Relaxed structures: Zr4H7O

One point defect at a time was put into Zr4H7O: Zr vacancy; Zr interstitial. The perfect cell has 24 atoms. Its lattice was held, and the atoms relaxed.

A neutral Zr vacancy in Zr4H7O (P-43m), 24-atom cell, relaxed in PBE (Quantum ESPRESSO):
{"group": "R3m", "cell": {"a": 6.887, "c": 16.87}, "sites": [["H", "3a", 0, 0, 0.3753], ["H", "3a", 0, 0, 0.8715], ["H", "9b", 0.0014, 0.5007, 0.1254], ["H", "9b", 0.0048, 0.5024, 0.376], ["H", "9b", 0.1697, 0.3394, 0.2087], ["H", "9b", 0.1753, 0.3506, 0.9563], ["O", "3a", 0, 0, 0.1328], ["O", "3a", 0, 0, 0.6252], ["Zr", "3a", 0, 0, 0.5], ["Zr", "9b", 0.0006, 0.5003, 0.0013], ["Zr", "9b", 0.167, 0.334, 0.8308]]}

A neutral Zr interstitial in Zr4H7O (P-43m), 24-atom cell, relaxed in PBE (Quantum ESPRESSO):
25
Lattice="0 -4.87 4.87 4.87 0 4.87 -4.87 4.87 0" pbc="T T T"
H -1.295 1.227 1.208
H -3.644 3.693 1.213
Zr -0.03 2.428 2.433
Zr 0.045 -2.435 2.512
H 1.167 -1.033 3.468
H -3.8 1.028 3.489
H -1.041 1.066 3.461
O -1.2 3.825 3.48
O -1.277 -1.2 3.635
H 1.226 1.222 3.612
Zr 1.421 -2.467 4.902
Zr 0.045 -0.077 4.87
Zr 4.84 0.002 4.877
Zr 2.385 2.444 4.861
Zr -1.184 2.327 4.978
H -1.291 -1.197 6.033
H 1.237 1.214 6.091
H 0.951 -3.807 6.242
H 3.829 -1.026 6.239
H 1.07 -1.054 6.277
H -0.878 0.935 6.37
Zr 2.389 -4.785 7.22
Zr 2.425 0.031 7.274
H 3.579 -3.598 8.502
H 1.2 -1.201 8.506
